Relaxed structures: Ti2Pt2GeSi

In Ti2Pt2GeSi, every Si atom was replaced by C, Sn or Pb. Each began in the structure of Ti2Pt2GeSi, and the atoms and the lattice relaxed within its symmetry.

Ti2Pt2GeSi (R3m), relaxed in rSCAN (VASP):
{"group": "R3m", "cell": {"a": 4.176, "c": 20.472}, "sites": [["Ge", "3a", 0, 0, 0.2503], ["Pt", "3a", 0, 0, 0.3768], ["Pt", "3a", 0, 0, 0.8729], ["Si", "3a", 0, 0, 0.7498], ["Ti", "3a", 0, 0, 0.0003], ["Ti", "3a", 0, 0, 0.4997]]}

Ti2Pt2GeSi (R3m), relaxed in rev-vdW-DF2 (CP2K):
{"group": "R3m", "cell": {"a": 4.195, "c": 20.578}, "sites": [["Ge", "3a", 0, 0, 0.2504], ["Pt", "3a", 0, 0, 0.377], ["Pt", "3a", 0, 0, 0.8728], ["Si", "3a", 0, 0, 0.7498], ["Ti", "3a", 0, 0, 0.0004], ["Ti", "3a", 0, 0, 0.4995]]}

Ti2Pt2GeC (R3m), unstable to distortion according to a learned potential, relaxed in PBEsol (VASP):
{"group": "R3m", "cell": {"a": 4.052, "c": 19.89}, "sites": [["C", "3a", 0, 0, 0.7543], ["Ge", "3a", 0, 0, 0.2496], ["Pt", "3a", 0, 0, 0.3763], ["Pt", "3a", 0, 0, 0.8705], ["Ti", "3a", 0, 0, 0.0036], ["Ti", "3a", 0, 0, 0.4957]]}

Ti2Pt2GeC (R3m), unstable to distortion according to a learned potential, relaxed in LDA (our DFT code):
{"group": "R3m", "cell": {"a": 4.019, "c": 19.74}, "sites": [["C", "3a", 0, 0, 0.7541], ["Ge", "3a", 0, 0, 0.2497], ["Pt", "3a", 0, 0, 0.3765], ["Pt", "3a", 0, 0, 0.8704], ["Ti", "3a", 0, 0, 0.0036], ["Ti", "3a", 0, 0, 0.4957]]}

Ti2Pt2GeC (R3m), unstable to distortion according to a learned potential, relaxed in rSCAN (VASP):
{"group": "R3m", "cell": {"a": 4.074, "c": 19.995}, "sites": [["C", "3a", 0, 0, 0.2452], ["Ge", "3a", 0, 0, 0.7508], ["Pt", "3a", 0, 0, 0.1289], ["Pt", "3a", 0, 0, 0.6242], ["Ti", "3a", 0, 0, 0.5045], ["Ti", "3a", 0, 0, 0.9964]]}

Ti2Pt2GeC (R3m), unstable to distortion according to a learned potential, relaxed in rev-vdW-DF2 (CP2K):
{"group": "R3m", "cell": {"a": 4.095, "c": 20.099}, "sites": [["C", "3a", 0, 0, 0.2455], ["Ge", "3a", 0, 0, 0.7507], ["Pt", "3a", 0, 0, 0.1294], ["Pt", "3a", 0, 0, 0.6238], ["Ti", "3a", 0, 0, 0.5043], ["Ti", "3a", 0, 0, 0.9963]]}

Ti2Pt2GeSn (R3m), relaxed in PBEsol (VASP):
{"group": "R3m", "cell": {"a": 4.263, "c": 21.002}, "sites": [["Ge", "3a", 0, 0, 0.7502], ["Pt", "3a", 0, 0, 0.1223], ["Pt", "3a", 0, 0, 0.6287], ["Sn", "3a", 0, 0, 0.2492], ["Ti", "3a", 0, 0, 0.0022], ["Ti", "3a", 0, 0, 0.4975]]}

Ti2Pt2GeSn (R3m), relaxed in LDA (our DFT code):
{"group": "R3m", "cell": {"a": 4.231, "c": 20.844}, "sites": [["Ge", "3a", 0, 0, 0.2498], ["Pt", "3a", 0, 0, 0.3712], ["Pt", "3a", 0, 0, 0.8778], ["Sn", "3a", 0, 0, 0.7509], ["Ti", "3a", 0, 0, 0.5025], ["Ti", "3a", 0, 0, 0.9979]]}

Ti2Pt2GeSn (R3m), relaxed in rSCAN (VASP):
{"group": "R3m", "cell": {"a": 4.285, "c": 21.103}, "sites": [["Ge", "3a", 0, 0, 0.25], ["Pt", "3a", 0, 0, 0.3715], ["Pt", "3a", 0, 0, 0.8775], ["Sn", "3a", 0, 0, 0.7506], ["Ti", "3a", 0, 0, 0.5027], ["Ti", "3a", 0, 0, 0.9977]]}

Ti2Pt2GeSn (R3m), relaxed in rev-vdW-DF2 (CP2K):
{"group": "R3m", "cell": {"a": 4.315, "c": 21.282}, "sites": [["Ge", "3a", 0, 0, 0.7501], ["Pt", "3a", 0, 0, 0.1222], ["Pt", "3a", 0, 0, 0.629], ["Sn", "3a", 0, 0, 0.2492], ["Ti", "3a", 0, 0, 0.0023], ["Ti", "3a", 0, 0, 0.4972]]}

Ti2Pt2GePb (R3m), relaxed in PBEsol (VASP):
{"group": "R3m", "cell": {"a": 4.282, "c": 21.355}, "sites": [["Ge", "3a", 0, 0, 0.2494], ["Pb", "3a", 0, 0, 0.7522], ["Pt", "3a", 0, 0, 0.3677], ["Pt", "3a", 0, 0, 0.8797], ["Ti", "3a", 0, 0, 0.5038], ["Ti", "3a", 0, 0, 0.997]]}

Ti2Pt2GePb (R3m), relaxed in LDA (our DFT code):
{"group": "R3m", "cell": {"a": 4.248, "c": 21.202}, "sites": [["Ge", "3a", 0, 0, 0.7506], ["Pb", "3a", 0, 0, 0.2476], ["Pt", "3a", 0, 0, 0.1202], ["Pt", "3a", 0, 0, 0.6324], ["Ti", "3a", 0, 0, 0.003], ["Ti", "3a", 0, 0, 0.4962]]}

Ti2Pt2GePb (R3m), relaxed in rSCAN (VASP):
{"group": "R3m", "cell": {"a": 4.305, "c": 21.454}, "sites": [["Ge", "3a", 0, 0, 0.2497], ["Pb", "3a", 0, 0, 0.7519], ["Pt", "3a", 0, 0, 0.3679], ["Pt", "3a", 0, 0, 0.8795], ["Ti", "3a", 0, 0, 0.5042], ["Ti", "3a", 0, 0, 0.9968]]}

Ti2Pt2GePb (R3m), relaxed in rev-vdW-DF2 (CP2K):
{"group": "R3m", "cell": {"a": 4.336, "c": 21.728}, "sites": [["Ge", "3a", 0, 0, 0.7504], ["Pb", "3a", 0, 0, 0.2476], ["Pt", "3a", 0, 0, 0.1202], ["Pt", "3a", 0, 0, 0.633], ["Ti", "3a", 0, 0, 0.0035], ["Ti", "3a", 0, 0, 0.4952]]}
